Computed properties of Ga4AlP3As2 (Imm2)

The starting structure is that of GaP (F-43m), with 1/5 of the Ga replaced by Al and 2/5 of the P replaced by As in one ordered arrangement.

Structure relaxed by PBE in the program VASP. Relaxed separately: the machine-learned potential PET-MAD-S 1.6+D3(BJ).

Computing times, on virtual CPUs of a shared server
Method | k-points | One run
PBE (VASP) | 6×6×6 | not given
r2SCAN (GPAW) | 6×6×6 | 5.4 min on 8 CPUs
PET-MAD-S 1.6+D3(BJ) | n/a | under 1 s on 1 CPU
One run is the wall time to compute the 10-atom cell from scratch, at fixed geometry with those k-points, plus any analysis of its bands, orbitals and charges, which differs between methods.

The formation energy's elemental references include orthorhombic P.

The crystal is orthorhombic (Imm2). Its primitive cell in POSCAR format:
Ga4AlP3As2
1.0
-3.9635 0 0
0 0 -5.5939
1.9818 -9.9055 2.797
Al P Ga As
1 3 4 2
Direct
0 0.0068 0
0.5 0.2493 0
0.9034 0.6539 0.8069
0.0966 0.8471 0.1931
0.4034 0.4102 0.8068
0.8038 0.7935 0.6076
0.1962 0.186 0.3924
0.5966 0.6034 0.1932
0.3014 0.0514 0.6029
0.6986 0.4485 0.3971

Al has 4 P at 2.39 to 2.40 Å.

Formation energy (eV/atom): PBE gives −0.426, PET-MAD-S 1.6+D3(BJ) gives −0.521
Bulk modulus (GPa): PET-MAD-S 1.6+D3(BJ) gives 75

At 0 K, local-orbital PBE in the program CP2K finds it unstable, with imaginary vibration at the zone centre (down to 142i cm⁻¹).